Computed properties of Nb2SSi (P63/mmc)

Nb2SSi was built from Nb2SC (P63/mmc) by replacing C by Si.

We optimised the atoms and lattice with plane-wave PBEsol in VASP, keeping the symmetry. For comparison we relaxed it with MS2 (GPAW).

Computing times, on virtual CPUs of a shared Intel Xeon server
Method | k-points | One run
PBEsol (VASP) | 12×12×3 | not given
MS2 (GPAW) | 12×12×3 | 76 s on 6 CPUs
One run is the wall time to compute the 8-atom cell from scratch, at fixed geometry with those k-points, plus any analysis of its bands, orbitals and charges, which differs between methods.

A machine-learned potential finds that this structure, once disturbed, distorts and gains at least 109 meV per atom. The formation energy's elemental references include the S8 molecule. The density of states is a broadened average over interpolated bands, and can be 20% or more from the value at the Fermi level itself.

Formation energy (eV/atom): PBEsol gives −0.620, MS2 gives −0.479
Volume per atom (Å³): PBEsol gives 15.80, MS2 gives 16.08
Bulk modulus (GPa): PBEsol gives 177
Density of states at E_F (states/eV per atom): PBEsol gives 0.45, MS2 gives 0.44
Shear modulus (GPa): PBEsol gives 71
Debye temperature from elasticity (K): PBEsol gives 442
Highest phonon at Γ (cm⁻¹): PBEsol gives 400

It has no band gap in PBEsol, and the states at the Fermi level are mainly Nb d. The machine-learned potential PET-OMat-S has no result, as it relaxes the crystal to another structure.

At 0 K, PBEsol finds no imaginary vibration at the zone centre.

data_Nb2SSi
_symmetry_space_group_name_H-M 'P63/mmc'
_symmetry_Int_Tables_number 194
_cell_length_a 3.286
_cell_length_b 3.286
_cell_length_c 13.513
_cell_angle_alpha 90
_cell_angle_beta 90
_cell_angle_gamma 120
loop_
_atom_site_label
_atom_site_fract_x
_atom_site_fract_y
_atom_site_fract_z
Si1 0 0 0
S1 0.6667 0.3333 0.25
Nb1 0.3333 0.6667 0.1307